Relaxed structures: NbIr

In NbIr, one Ir atom in 16 was replaced by Li or W. All runs used one cell of 32 atoms, in which the atoms and the lattice relaxed.

Li substituting for Ir in NbIr (P4/mmm), 1 in 16, relaxed in r2SCAN:
{"group": "I4/mmm", "cell": {"a": 8.113, "c": 15.433}, "sites": [["Ir", "2a", 0, 0, 0], ["Ir", "4c", 0, 0.5, 0], ["Ir", "4d", 0, 0.5, 0.25], ["Ir", "4e", 0, 0, 0.2633], ["Ir", "8f", 0.25, 0.25, 0.25], ["Ir", "8h", 0.2485, 0.2485, 0.5], ["Li", "2b", 0, 0, 0.5], ["Nb", "16n", 0, 0.241, 0.127], ["Nb", "16n", 0, 0.2621, 0.3757]]}

Li substituting for Ir in NbIr (P4/mmm), 1 in 16, relaxed in PBEsol:
{"group": "I4/mmm", "cell": {"a": 8.043, "c": 15.404}, "sites": [["Ir", "2a", 0, 0, 0], ["Ir", "4c", 0, 0.5, 0], ["Ir", "4d", 0, 0.5, 0.25], ["Ir", "4e", 0, 0, 0.2597], ["Ir", "8f", 0.25, 0.25, 0.25], ["Ir", "8h", 0.2488, 0.2488, 0.5], ["Li", "2b", 0, 0, 0.5], ["Nb", "16n", 0, 0.243, 0.1266], ["Nb", "16n", 0, 0.2599, 0.3755]]}

W substituting for Ir in NbIr (P4/mmm), 1 in 16, relaxed in r2SCAN:
{"group": "I4/mmm", "cell": {"a": 8.125, "c": 15.479}, "sites": [["Ir", "2a", 0, 0, 0], ["Ir", "4c", 0, 0.5, 0], ["Ir", "4d", 0, 0.5, 0.25], ["Ir", "4e", 0, 0, 0.2638], ["Ir", "8f", 0.25, 0.25, 0.25], ["Ir", "8h", 0.247, 0.247, 0.5], ["Nb", "16n", 0, 0.239, 0.1255], ["Nb", "16n", 0, 0.2641, 0.3731], ["W", "2b", 0, 0, 0.5]]}

W substituting for Ir in NbIr (P4/mmm), 1 in 16, relaxed in PBEsol:
{"group": "I4/mmm", "cell": {"a": 8.037, "c": 15.516}, "sites": [["Ir", "2a", 0, 0, 0], ["Ir", "4c", 0, 0.5, 0], ["Ir", "4d", 0, 0.5, 0.25], ["Ir", "4e", 0, 0, 0.2576], ["Ir", "8f", 0.25, 0.25, 0.25], ["Ir", "8h", 0.2474, 0.2474, 0.5], ["Nb", "16n", 0, 0.2421, 0.1249], ["Nb", "16n", 0, 0.2603, 0.3727], ["W", "2b", 0, 0, 0.5]]}
